Relaxed structures from a DFT study of In on Ta's site in Ta3N5 (Cmcm)

They can include metastable forms and reference structures, such as a clean host or a free molecule. Learned potentials proposed many of the starting structures, and made any amorphous part.

A periodic cell (InN50Ta29, charge +4), relaxed in r2SCAN:
80
Lattice="0 -10.2616 0 0 0 10.2984 -9.6807 -5.1308 0" pbc="T T T"
Ta -7.741 -11.618 0.605
Ta -3.879 -11.627 0.601
Ta -9.61 -6.49 0.61
Ta -5.745 -6.476 0.611
N -5.817 -12.232 0.745
N -7.687 -7.094 0.741
Ta -1.925 -6.509 0.674
N -1.903 -1.959 0.72
N -9.665 -12.256 0.758
N -3.84 -7.103 0.769
N -9.671 -14.918 1.196
N -7.672 -9.771 1.212
N -3.852 -9.78 1.216
N -5.849 -4.642 1.212
N -1.985 -4.636 1.232
Ta -7.624 -8.258 2.539
N -9.647 -7.548 2.5
N -1.914 -7.543 2.549
Ta -2 -3.084 2.513
N -3.877 -2.417 2.541
Ta -9.674 -13.419 2.572
N -7.764 -12.701 2.586
Ta -3.824 -8.29 2.597
N -5.73 -7.58 2.587
Ta -5.836 -3.108 2.553
N -3.783 -9.787 3.942
N -7.75 -9.732 3.923
N -5.684 -4.641 3.898
N -1.865 -4.553 3.884
N -0.049 -9.849 3.977
Ta -9.644 -6.608 4.222
N -5.796 -12.209 4.341
N -7.684 -7.042 4.333
N -0.031 -7.051 4.36
Ta -1.896 -6.344 4.381
N -1.94 -1.997 4.373
Ta -7.725 -11.599 4.514
Ta -3.877 -11.644 4.485
N -3.767 -7.179 4.499
Ta -5.75 -6.463 4.497
In -9.524 -13.864 5.736
Ta -7.822 -8.842 5.744
Ta -4.09 -8.88 5.794
Ta -5.752 -3.759 5.752
Ta -1.917 -3.679 5.795
N -7.564 -13.301 5.91
N -5.878 -8.352 5.894
N -9.672 -7.975 5.901
N -3.824 -3.156 5.91
N -1.89 -5.657 6.274
N -5.812 -5.63 6.337
N -4.015 -10.787 6.372
N -7.866 -10.677 6.361
N -2.028 -9.889 6.472
N -1.16 -10.563 6.736
N -3.753 -7.8 7.551
N -5.788 -12.944 7.744
Ta -3.894 -12.301 7.748
Ta -7.705 -12.225 7.697
N -7.699 -7.772 7.741
N -0.064 -7.766 7.662
Ta -5.767 -7.092 7.742
N -1.933 -2.751 7.744
Ta -1.897 -6.926 7.827
Ta -9.641 -7.226 7.912
N -9.601 -5.6 9.004
N -7.681 -10.722 9.066
N -3.788 -10.746 9.062
N -5.74 -5.599 9.066
N -1.873 -5.556 9.114
N -7.763 -13.387 9.483
N -9.633 -8.314 9.534
N -5.717 -8.285 9.488
N -1.918 -8.249 9.55
N -3.881 -3.163 9.564
Ta -9.678 -13.973 9.671
Ta -7.627 -8.889 9.668
Ta -3.807 -8.903 9.701
Ta -5.832 -3.733 9.676
Ta -1.974 -3.699 9.729

A periodic cell (InN50Ta29, charge -1, atomic moments summing to 0.7 μB), relaxed in r2SCAN:
80
Lattice="0 -10.2616 0 0 0 10.2984 -9.6807 -5.1308 0" pbc="T T T"
Ta -7.731 -11.634 0.619
Ta -3.863 -11.631 0.624
Ta -9.675 -6.507 0.605
Ta -5.809 -6.502 0.625
Ta -1.938 -6.505 0.62
N 0 -7.091 0.735
N -5.8 -12.228 0.758
N -7.749 -7.096 0.765
N -3.879 -7.096 0.758
N -1.932 -1.967 0.764
N -7.751 -9.786 1.226
N -3.892 -9.78 1.229
N -0.003 -9.777 1.228
N -1.93 -4.654 1.225
N -5.8 -4.648 1.229
N -7.733 -12.681 2.563
Ta -7.752 -8.264 2.572
Ta -3.893 -8.243 2.567
Ta -0.011 -8.209 2.563
N -5.816 -7.566 2.56
N -1.953 -7.55 2.563
Ta -5.809 -3.111 2.574
Ta -1.945 -3.133 2.571
N -0.002 -2.477 2.556
N -3.868 -2.432 2.564
N 0.001 -9.835 3.746
N -7.723 -9.793 3.927
N -3.865 -9.777 3.923
N -1.943 -4.661 3.924
N -5.804 -4.645 3.925
N -0.002 -7.07 4.338
N -5.79 -12.224 4.366
N -7.744 -7.112 4.365
N -3.894 -7.091 4.361
N -1.935 -1.983 4.37
Ta -7.734 -11.657 4.542
Ta -3.856 -11.629 4.533
Ta -9.677 -6.519 4.5
Ta -5.82 -6.498 4.539
Ta -1.952 -6.523 4.543
Ta -7.74 -8.91 5.763
Ta -3.869 -8.886 5.76
Ta -5.808 -3.75 5.765
Ta -1.933 -3.778 5.758
N -7.673 -13.36 5.929
In -0.001 -8.89 5.873
N -9.677 -8.387 5.909
N -5.804 -8.27 5.911
N -2.007 -8.225 5.93
N -3.866 -3.14 5.912
N -9.67 -5.755 6.322
N -7.699 -10.738 6.385
N -3.848 -10.741 6.375
N -5.835 -5.608 6.375
N -1.991 -5.606 6.384
Ta -7.706 -12.272 7.729
Ta -3.85 -12.276 7.72
N -7.742 -7.86 7.733
Ta -9.673 -7.152 7.688
Ta -5.813 -7.146 7.724
Ta -1.957 -7.139 7.732
N -1.927 -2.717 7.732
N -5.775 -12.952 7.754
N -3.901 -7.828 7.76
N 0.001 -7.732 7.843
N -7.712 -10.738 9.075
N -3.86 -10.742 9.074
N -9.677 -5.603 9.062
N -5.807 -5.611 9.073
N -1.966 -5.606 9.076
N -7.725 -13.429 9.55
N -9.679 -8.287 9.556
N -5.82 -8.282 9.557
N -1.953 -8.299 9.552
N -3.86 -3.155 9.553
Ta -7.748 -8.889 9.675
Ta -3.889 -8.89 9.675
Ta -0.004 -8.869 9.652
Ta -5.8 -3.761 9.68
Ta -1.942 -3.756 9.675

A periodic cell (InN50Ta29, charge +1, atomic moments summing to 0.7 μB), relaxed in r2SCAN:
80
Lattice="0 -10.2616 0 0 0 10.2984 -9.6807 -5.1308 0" pbc="T T T"
Ta -7.717 -11.674 0.635
Ta -3.877 -11.628 0.644
Ta -5.794 -6.5 0.647
Ta -1.952 -6.539 0.643
N -0.001 -7.124 0.748
Ta -9.674 -6.529 0.662
N -5.805 -12.246 0.778
N -7.74 -7.099 0.761
N -3.873 -7.115 0.773
N -1.942 -1.97 0.763
N -7.742 -9.819 1.235
N 0.001 -9.795 1.161
N -5.809 -4.658 1.248
N -1.957 -4.686 1.238
N -3.875 -9.789 1.252
N -0.002 -2.568 2.438
Ta -7.669 -8.322 2.538
Ta -0.012 -8.233 2.537
Ta -2.031 -3.187 2.54
N -7.751 -12.697 2.57
Ta -3.871 -8.265 2.59
N -5.788 -7.597 2.555
N -1.937 -7.559 2.568
Ta -5.836 -3.136 2.593
N -3.899 -2.464 2.562
N -0.005 -10.012 3.704
N -7.705 -9.799 3.946
N -3.872 -9.785 3.946
N -5.814 -4.657 3.946
N -1.945 -4.665 3.945
N -7.703 -7.161 4.329
N -0.002 -7.157 4.34
N -1.977 -2.024 4.338
Ta 0.001 -1.737 4.298
N -5.803 -12.226 4.377
N -3.879 -7.091 4.372
Ta -3.88 -11.641 4.543
Ta -7.747 -11.661 4.565
Ta -5.799 -6.51 4.554
Ta -1.933 -6.526 4.563
N -9.666 -15.344 5.026
Ta -7.72 -8.888 5.769
Ta -3.879 -8.897 5.78
Ta -5.795 -3.765 5.782
Ta -1.955 -3.754 5.767
N -5.817 -8.285 5.935
N -3.854 -3.158 5.934
N -7.611 -13.313 5.984
N -2.063 -8.184 5.988
N -9.674 -8.135 5.952
In -9.679 -13.716 6.137
N -3.842 -10.753 6.384
N -7.805 -10.709 6.398
N -5.836 -5.622 6.387
N -1.9 -5.576 6.398
Ta -3.853 -12.26 7.748
N -5.749 -12.951 7.789
Ta -7.647 -12.215 7.774
N -7.73 -7.864 7.776
N -3.922 -7.817 7.799
Ta -5.81 -7.134 7.753
Ta -2.014 -7.081 7.777
N -1.941 -2.722 7.771
Ta -9.673 -7.302 7.946
N -9.678 -12.686 7.953
N -9.675 -5.605 8.894
N -7.586 -10.73 9.106
N -3.868 -10.748 9.095
N -5.807 -5.619 9.093
N -2.073 -5.599 9.111
N -7.729 -13.428 9.554
Ta -0.006 -8.872 9.646
N -9.679 -8.344 9.584
N -5.797 -8.29 9.591
N -1.947 -8.306 9.555
N -3.882 -3.159 9.588
Ta -7.665 -8.903 9.703
Ta -3.871 -8.9 9.697
Ta -5.814 -3.773 9.695
Ta -2.02 -3.77 9.708

A periodic cell (InN50Ta29, charge +3, atomic moments summing to 0.7 μB), relaxed in r2SCAN:
80
Lattice="0 -10.2616 0 0 0 10.2984 -9.6807 -5.1308 0" pbc="T T T"
Ta -7.741 -11.605 0.604
Ta -3.879 -11.629 0.599
Ta -9.615 -6.481 0.586
Ta -5.75 -6.479 0.604
N -5.816 -12.224 0.749
N -7.695 -7.086 0.741
Ta -1.929 -6.501 0.676
N -1.904 -1.958 0.723
N -9.668 -12.233 0.754
N -3.846 -7.104 0.772
N -9.672 -14.907 1.183
N -7.702 -9.756 1.206
N -3.866 -9.781 1.216
N -5.84 -4.645 1.213
N -1.98 -4.632 1.236
Ta -7.637 -8.251 2.546
N -9.651 -7.531 2.507
N -1.915 -7.548 2.545
Ta -2 -3.079 2.519
N -3.879 -2.424 2.54
Ta -9.668 -13.417 2.565
N -7.762 -12.696 2.572
Ta -3.823 -8.294 2.612
N -5.737 -7.59 2.588
Ta -5.837 -3.11 2.552
N -0.013 -9.849 3.927
N -7.741 -9.734 3.921
N -5.701 -4.654 3.9
N -1.886 -4.565 3.882
N -3.726 -9.787 3.963
Ta -9.65 -6.599 4.235
N -5.805 -12.228 4.333
N -7.688 -7.051 4.351
N -0.023 -7.043 4.353
Ta -1.9 -6.358 4.378
N -1.944 -2.003 4.381
Ta -7.727 -11.601 4.515
Ta -3.886 -11.643 4.509
N -3.772 -7.178 4.488
Ta -5.74 -6.481 4.505
In -9.566 -13.885 5.735
Ta -5.767 -3.762 5.747
Ta -4.036 -8.926 5.841
Ta -7.8 -8.84 5.753
Ta -1.92 -3.696 5.799
N -7.589 -13.319 5.916
N -5.846 -8.354 5.907
N -9.677 -8.019 5.9
N -3.831 -3.162 5.903
N -1.888 -5.674 6.271
N -5.806 -5.63 6.341
N -4.176 -10.812 6.352
N -7.825 -10.682 6.358
N -1.854 -9.77 6.516
N -1.078 -10.636 6.739
N -3.758 -7.8 7.576
N -5.785 -12.964 7.744
Ta -3.901 -12.289 7.722
Ta -7.702 -12.224 7.703
N -7.72 -7.76 7.728
N -0.039 -7.727 7.694
Ta -5.775 -7.103 7.731
N -1.952 -2.813 7.748
Ta -1.89 -6.939 7.838
Ta -0.01 -2.048 7.856
N -9.586 -5.575 9.007
N -7.687 -10.709 9.063
N -3.779 -10.742 9.058
N -5.746 -5.601 9.063
N -1.886 -5.559 9.115
N -7.749 -13.376 9.497
N -9.649 -8.281 9.513
N -5.733 -8.286 9.488
N -1.919 -8.253 9.554
N -3.883 -3.155 9.566
Ta -9.666 -13.957 9.665
Ta -7.66 -8.868 9.655
Ta -3.813 -8.899 9.696
Ta -5.822 -3.738 9.675
Ta -1.971 -3.69 9.721

A periodic cell (InN100Ta59, charge -2), relaxed in r2SCAN:
160
Lattice="5.8084 -5.1308 10.2984 5.8084 -5.1308 -10.2984 13.553 5.1308 0" pbc="T T T"
Ta 15.491 -1.365 -9.689
N 13.553 -1.965 -9.552
N 5.806 -4.646 -9.125
Ta 9.679 -3.108 -7.729
Ta 13.551 -3.106 -7.734
N 11.622 -2.422 -7.74
N 15.486 -2.426 -7.739
N 5.805 -4.705 -6.519
N 9.678 -4.644 -6.385
N 13.544 -4.644 -6.385
N 15.49 0.485 -6.386
N 9.692 -1.962 -5.935
N 13.559 -1.966 -5.922
N 17.424 -1.987 -5.929
N 21.296 -1.986 -5.93
Ta 9.669 -6.493 -5.773
Ta 7.731 -1.379 -5.766
Ta 11.618 -1.37 -5.776
Ta 15.498 -1.363 -5.774
Ta 19.36 -1.343 -5.81
Ta 13.553 -3.755 -4.543
Ta 17.429 -3.771 -4.548
Ta 9.673 -3.747 -4.541
Ta 15.5 1.382 -4.544
In 5.809 -3.792 -4.447
N 19.361 -3.265 -4.4
N 15.484 -3.157 -4.401
N 3.804 -3.082 -4.382
N 7.813 -3.081 -4.383
N 11.622 -3.146 -4.397
N 13.55 1.981 -4.402
N 9.651 -5.61 -3.934
N 13.548 -5.608 -3.935
N 19.364 -0.663 -3.944
N 7.76 -0.464 -3.918
N 11.626 -0.478 -3.932
N 15.518 -0.481 -3.934
N 11.613 -7.819 -2.592
Ta 9.676 -7.147 -2.589
Ta 13.554 -7.145 -2.585
N 9.704 -2.7 -2.562
N 13.562 -2.705 -2.581
N 17.418 -2.737 -2.582
N 21.304 -2.735 -2.584
Ta 3.865 -2.004 -2.575
Ta 7.76 -2.004 -2.575
Ta 11.626 -2.019 -2.582
Ta 15.499 -2.021 -2.59
Ta 19.364 -2.05 -2.623
N 11.613 2.418 -2.582
N 15.469 2.429 -2.563
Ta 13.552 3.111 -2.587
N 5.81 -2.587 -2.465
N 9.68 -5.613 -1.236
N 13.557 -5.612 -1.236
N 17.428 -5.617 -1.237
N 21.303 -5.615 -1.237
N 3.841 -0.472 -1.225
N 7.775 -0.472 -1.223
N 11.621 -0.487 -1.236
N 15.49 -0.485 -1.24
N 19.362 -0.485 -1.242
N 9.681 -8.287 -0.772
N 13.551 -8.287 -0.775
N 3.86 -3.162 -0.757
N 7.759 -3.161 -0.756
N 11.628 -3.161 -0.761
N 15.491 -3.158 -0.765
N 9.68 1.971 -0.768
N 13.543 1.964 -0.766
Ta 5.809 -3.755 -0.654
N 19.362 -3.179 -0.736
Ta 11.612 -8.894 -0.635
Ta 9.687 -3.764 -0.627
Ta 13.56 -3.764 -0.624
Ta 17.432 -3.763 -0.63
Ta 21.292 -3.759 -0.629
Ta 7.746 1.375 -0.624
Ta 11.614 1.363 -0.626
Ta 15.484 1.366 -0.632
Ta 9.687 -6.507 0.614
Ta 13.542 -6.507 0.616
Ta 17.422 -6.499 0.608
Ta 3.869 -1.365 0.611
Ta 7.748 -1.366 0.61
Ta 11.618 -1.374 0.61
Ta 15.49 -1.371 0.606
Ta 19.363 -1.357 0.596
Ta 13.55 3.763 0.597
N 11.616 -7.097 0.736
N 15.489 -7.1 0.748
N 5.809 -1.958 0.746
N 17.425 -1.969 0.748
N 21.295 -1.969 0.748
N 11.615 3.159 0.75
N 9.684 -1.968 0.756
N 13.555 -1.969 0.755
N 15.484 3.163 0.751
N 9.687 -4.653 1.217
N 13.553 -4.652 1.217
N 17.416 -4.652 1.22
N 21.302 -4.651 1.219
N 5.806 -4.642 1.219
N 3.874 0.487 1.221
N 7.741 0.488 1.221
N 11.606 0.478 1.215
N 15.486 0.479 1.213
N 13.549 2.658 2.539
Ta 11.612 -8.266 2.594
N 9.673 -7.565 2.56
N 13.56 -7.563 2.561
Ta 5.801 -3.111 2.553
Ta 9.673 -3.12 2.569
Ta 13.552 -3.119 2.571
Ta 17.425 -3.113 2.56
Ta 21.293 -3.109 2.564
N 3.871 -2.427 2.559
N 7.742 -2.427 2.563
N 11.615 -2.44 2.564
N 15.489 -2.434 2.562
N 19.355 -2.429 2.559
Ta 11.613 2.013 2.565
Ta 15.481 2.013 2.562
N 5.805 -4.643 3.912
N 9.656 -4.639 3.918
N 13.572 -4.639 3.918
N 17.431 -4.648 3.915
N 11.598 0.47 3.907
N 15.508 0.471 3.906
N 11.616 -7.009 4.308
N 5.8 -1.961 4.374
N 9.673 -1.959 4.371
N 13.553 -1.958 4.374
N 17.426 -1.973 4.372
N 21.287 -1.964 4.36
Ta 9.691 -6.508 4.532
Ta 7.735 -1.365 4.52
Ta 11.611 -1.376 4.519
Ta 15.493 -1.375 4.518
Ta 19.362 -1.366 4.517
Ta 9.675 -3.766 5.75
Ta 5.807 -3.758 5.751
Ta 13.556 -3.767 5.75
Ta 17.43 -3.76 5.755
Ta 15.486 1.36 5.751
N 3.877 -3.155 5.896
N 7.742 -3.152 5.898
N 11.615 -3.168 5.9
N 15.491 -3.164 5.899
N 9.664 -5.594 6.379
N 11.592 -0.494 6.36
N 15.518 -0.493 6.36
N 19.361 -0.477 6.36
N 9.678 -2.693 7.716
N 13.555 -2.693 7.716
Ta 11.617 -2.022 7.71
Ta 15.494 -2.02 7.712
N 19.357 -0.487 9.045
N 11.615 -3.164 9.527
Ta 9.675 -3.756 9.676

A periodic cell (InN100Ta59), relaxed in r2SCAN:
160
Lattice="5.8084 -5.1308 10.2984 5.8084 -5.1308 -10.2984 13.553 5.1308 0" pbc="T T T"
Ta 15.511 -1.369 -9.695
N 13.567 -1.963 -9.548
N 5.854 -4.671 -8.999
Ta 9.678 -3.104 -7.686
Ta 13.546 -3.128 -7.724
N 11.624 -2.422 -7.732
N 15.477 -2.444 -7.749
N 13.56 -4.68 -6.371
N 9.695 -4.642 -6.351
N 15.243 0.437 -6.448
N 18.468 0.559 -6.271
N 17.364 -2.056 -5.904
N 9.69 -1.954 -5.912
N 13.534 -2.026 -5.9
N 21.263 -1.902 -5.945
Ta 11.618 -1.365 -5.759
Ta 15.428 -1.371 -5.785
Ta 9.659 -6.495 -5.746
Ta 7.732 -1.389 -5.747
Ta 19.265 -1.379 -5.737
N 17.555 1.121 -5.353
Ta 15.746 1.355 -4.625
Ta 9.691 -3.757 -4.51
Ta 13.541 -3.79 -4.521
Ta 17.389 -3.779 -4.545
N 19.34 -3.149 -4.468
N 11.624 -3.151 -4.368
N 15.465 -3.21 -4.378
N 13.604 1.939 -4.396
N 7.841 -3.078 -4.339
In 5.836 -3.692 -4.208
N 19.445 -0.598 -3.952
N 15.522 -0.515 -3.953
N 9.669 -5.62 -3.911
N 13.533 -5.647 -3.91
N 7.788 -0.456 -3.911
N 11.652 -0.479 -3.923
N 15.651 2.385 -2.706
N 11.613 -7.859 -2.557
Ta 9.675 -7.16 -2.576
Ta 13.55 -7.168 -2.561
N 13.567 -2.726 -2.562
N 17.425 -2.739 -2.59
N 21.292 -2.726 -2.589
Ta 11.655 -2.006 -2.567
Ta 15.501 -2.014 -2.607
Ta 19.359 -2.013 -2.616
N 11.666 2.454 -2.585
Ta 13.628 3.054 -2.634
N 9.726 -2.665 -2.528
Ta 7.822 -1.963 -2.547
N 5.778 -2.486 -2.435
Ta 3.892 -1.807 -2.391
N 9.682 -5.605 -1.243
N 13.547 -5.63 -1.207
N 17.423 -5.621 -1.22
N 21.294 -5.617 -1.238
N 7.803 -0.452 -1.204
N 11.661 -0.475 -1.225
N 15.535 -0.49 -1.232
N 19.329 -0.449 -1.243
N 3.788 -0.422 -1.134
N 9.682 -8.289 -0.758
N 15.499 -3.161 -0.755
N 19.359 -3.152 -0.754
N 7.758 -3.147 -0.755
N 9.715 1.964 -0.779
N 13.618 1.974 -0.802
N 13.541 -8.287 -0.732
N 11.639 -3.161 -0.742
N 3.876 -3.126 -0.666
Ta 11.618 -8.909 -0.61
Ta 9.7 -3.759 -0.621
Ta 13.57 -3.769 -0.618
Ta 17.43 -3.762 -0.63
Ta 21.287 -3.761 -0.639
Ta 5.813 -3.739 -0.591
Ta 15.535 1.338 -0.601
Ta 7.768 1.402 -0.612
Ta 11.66 1.381 -0.628
Ta 9.646 -6.494 0.598
Ta 13.534 -6.497 0.646
Ta 17.448 -6.486 0.632
Ta 7.758 -1.356 0.624
Ta 11.644 -1.37 0.612
Ta 15.502 -1.384 0.614
Ta 19.36 -1.362 0.593
Ta 13.569 3.752 0.616
N 21.28 -1.971 0.729
Ta 3.876 -1.379 0.745
N 11.633 3.151 0.745
N 11.595 -7.104 0.798
N 15.486 -7.094 0.771
N 9.698 -1.953 0.765
N 13.572 -1.98 0.771
N 17.434 -1.977 0.767
N 5.824 -1.941 0.796
N 15.491 3.166 0.805
N 13.559 -4.653 1.239
N 5.832 -4.642 1.234
N 9.672 -4.639 1.219
N 17.444 -4.644 1.233
N 21.335 -4.65 1.202
N 7.747 0.491 1.23
N 11.655 0.482 1.208
N 15.486 0.477 1.22
N 3.901 0.499 1.269
N 9.637 -7.501 2.517
Ta 11.554 -8.236 2.555
N 13.538 -7.602 2.587
Ta 5.833 -3.122 2.593
Ta 9.694 -3.096 2.553
Ta 13.562 -3.119 2.588
Ta 17.437 -3.113 2.583
Ta 21.257 -3.15 2.568
N 3.879 -2.434 2.592
N 7.758 -2.431 2.584
N 11.631 -2.434 2.577
N 15.506 -2.433 2.587
N 19.376 -2.403 2.577
Ta 11.592 1.994 2.574
Ta 15.454 2.027 2.591
N 13.526 2.686 2.576
N 5.842 -4.665 3.938
N 9.704 -4.638 3.892
N 13.556 -4.65 3.934
N 17.442 -4.648 3.924
N 11.576 0.439 3.903
N 15.497 0.488 3.922
N 11.612 -7.117 4.362
Ta 9.714 -6.468 4.381
N 5.81 -1.983 4.405
N 9.684 -2.041 4.427
N 13.563 -1.962 4.396
N 17.45 -1.964 4.399
N 21.342 -2.014 4.421
Ta 7.742 -1.391 4.545
Ta 11.62 -1.389 4.539
Ta 15.506 -1.375 4.534
Ta 19.393 -1.401 4.55
Ta 5.815 -3.783 5.767
Ta 9.693 -3.795 5.786
Ta 13.58 -3.756 5.763
Ta 17.488 -3.757 5.769
Ta 15.483 1.37 5.757
N 3.869 -3.164 5.898
N 7.752 -3.204 5.931
N 11.622 -3.202 5.931
N 15.514 -3.143 5.911
N 9.704 -5.737 6.293
N 11.618 -0.51 6.373
N 15.486 -0.469 6.374
N 19.393 -0.503 6.393
N 9.679 -2.736 7.735
N 13.566 -2.683 7.732
Ta 11.627 -2.03 7.725
Ta 15.517 -2.023 7.712
N 19.397 -0.487 9.09
N 11.625 -3.164 9.548
Ta 9.683 -3.674 9.762

A periodic cell (InN100Ta59, charge +2), relaxed in r2SCAN:
160
Lattice="5.8084 -5.1308 10.2984 5.8084 -5.1308 -10.2984 13.553 5.1308 0" pbc="T T T"
Ta 15.503 -1.358 -9.693
N 13.565 -1.955 -9.543
N 5.81 -4.656 -9.079
Ta 9.678 -3.105 -7.697
Ta 13.528 -3.123 -7.739
N 15.475 -2.456 -7.748
N 11.611 -2.427 -7.74
N 5.771 -4.71 -6.359
N 13.554 -4.67 -6.38
N 9.719 -4.643 -6.366
N 15.65 0.465 -6.317
Ta 19.349 -1.465 -6.044
N 13.53 -2.001 -5.947
N 17.393 -1.978 -5.935
N 9.694 -1.946 -5.925
N 21.315 -1.931 -5.932
Ta 11.62 -1.358 -5.766
Ta 15.447 -1.4 -5.78
Ta 7.754 -1.345 -5.758
Ta 9.694 -6.484 -5.746
Ta 13.543 -3.781 -4.544
Ta 9.702 -3.749 -4.528
Ta 17.424 -3.725 -4.528
In 5.845 -3.629 -4.527
N 15.492 -3.191 -4.406
N 7.854 -3.086 -4.356
N 11.636 -3.133 -4.387
N 19.339 -2.889 -4.396
Ta 15.454 1.291 -4.425
N 13.577 1.906 -4.36
N 15.13 -0.588 -3.952
N 9.68 -5.61 -3.919
N 13.542 -5.623 -3.916
N 11.612 -0.472 -3.923
N 7.778 -0.446 -3.921
N 17.438 0.55 -3.775
N 18.219 -0.361 -3.531
N 15.615 2.473 -2.672
N 11.61 -7.837 -2.575
Ta 9.657 -7.137 -2.571
Ta 13.546 -7.148 -2.566
N 13.554 -2.768 -2.559
N 21.26 -2.651 -2.56
N 5.774 -2.589 -2.551
Ta 15.439 -2.055 -2.583
Ta 7.795 -1.978 -2.574
Ta 11.639 -2.003 -2.575
N 11.647 2.488 -2.576
Ta 13.591 3.122 -2.587
N 17.367 -2.853 -2.537
N 9.722 -2.662 -2.545
Ta 19.242 -2.016 -2.468
Ta 3.921 -1.81 -2.429
N 19.388 -0.446 -1.255
N 9.683 -5.596 -1.227
N 13.545 -5.617 -1.208
N 17.399 -5.615 -1.207
N 21.318 -5.585 -1.218
N 7.773 -0.45 -1.226
N 11.673 -0.464 -1.234
N 15.575 -0.494 -1.245
N 3.883 -0.422 -1.163
N 9.677 -8.282 -0.762
N 13.551 -8.281 -0.752
N 7.752 -3.133 -0.779
N 19.341 -3.137 -0.78
N 9.706 1.988 -0.777
N 13.613 1.977 -0.803
N 15.473 -3.152 -0.709
N 3.887 -3.127 -0.714
N 11.626 -3.14 -0.74
Ta 11.623 -8.866 -0.617
Ta 13.543 -3.77 -0.598
Ta 17.385 -3.774 -0.597
Ta 5.827 -3.713 -0.618
Ta 9.694 -3.743 -0.622
Ta 21.308 -3.734 -0.613
Ta 15.545 1.345 -0.62
Ta 7.76 1.402 -0.627
Ta 11.646 1.39 -0.644
Ta 9.678 -6.476 0.607
Ta 13.534 -6.485 0.643
Ta 17.44 -6.484 0.643
Ta 11.644 -1.358 0.608
Ta 15.512 -1.386 0.62
Ta 19.385 -1.36 0.65
Ta 7.752 -1.343 0.605
Ta 13.571 3.771 0.557
Ta 3.879 -1.364 0.701
N 11.639 3.171 0.749
N 11.608 -7.108 0.764
N 15.483 -7.096 0.765
N 5.824 -1.964 0.771
N 13.571 -1.952 0.777
N 17.452 -1.971 0.785
N 21.304 -1.969 0.765
N 9.691 -1.94 0.75
N 15.5 3.175 0.783
N 5.833 -4.638 1.213
N 9.691 -4.624 1.227
N 13.533 -4.641 1.25
N 21.284 -4.643 1.238
N 7.732 0.495 1.215
N 11.617 0.498 1.202
N 15.515 0.488 1.208
N 17.436 -4.647 1.262
N 3.874 0.498 1.251
Ta 9.697 -3.058 2.542
Ta 11.622 -8.282 2.578
N 9.682 -7.551 2.551
N 13.541 -7.569 2.586
Ta 21.337 -3.157 2.613
Ta 5.856 -3.123 2.584
Ta 13.566 -3.087 2.592
Ta 17.443 -3.094 2.601
N 3.901 -2.447 2.573
N 7.759 -2.403 2.578
N 11.631 -2.4 2.578
N 15.513 -2.407 2.593
N 19.411 -2.416 2.593
Ta 11.554 1.988 2.552
Ta 15.548 1.996 2.568
N 13.555 2.69 2.551
N 5.885 -4.666 3.924
N 9.644 -4.584 3.892
N 13.581 -4.619 3.935
N 17.441 -4.627 3.939
N 11.607 0.483 3.917
N 15.488 0.519 3.941
N 11.594 -7.026 4.35
Ta 9.696 -6.386 4.372
N 5.814 -1.997 4.402
N 9.692 -2.009 4.43
N 13.57 -1.937 4.396
N 17.466 -1.938 4.412
N 21.381 -2.055 4.493
Ta 7.751 -1.38 4.542
Ta 11.636 -1.353 4.545
Ta 19.422 -1.379 4.534
Ta 15.51 -1.333 4.548
Ta 5.814 -3.761 5.779
Ta 17.425 -3.756 5.777
Ta 9.694 -3.746 5.809
Ta 13.572 -3.733 5.771
Ta 15.469 1.442 5.796
N 3.854 -3.166 5.921
N 7.75 -3.181 5.929
N 11.627 -3.163 5.924
N 15.506 -3.115 5.921
N 9.716 -5.705 6.282
N 11.682 -0.46 6.376
N 19.375 -0.495 6.366
N 15.436 -0.422 6.383
N 9.684 -2.711 7.726
N 13.565 -2.66 7.732
Ta 11.634 -1.996 7.727
Ta 15.505 -1.976 7.722
N 19.4 -0.467 9.054
N 11.627 -3.148 9.54
Ta 9.69 -3.667 9.746
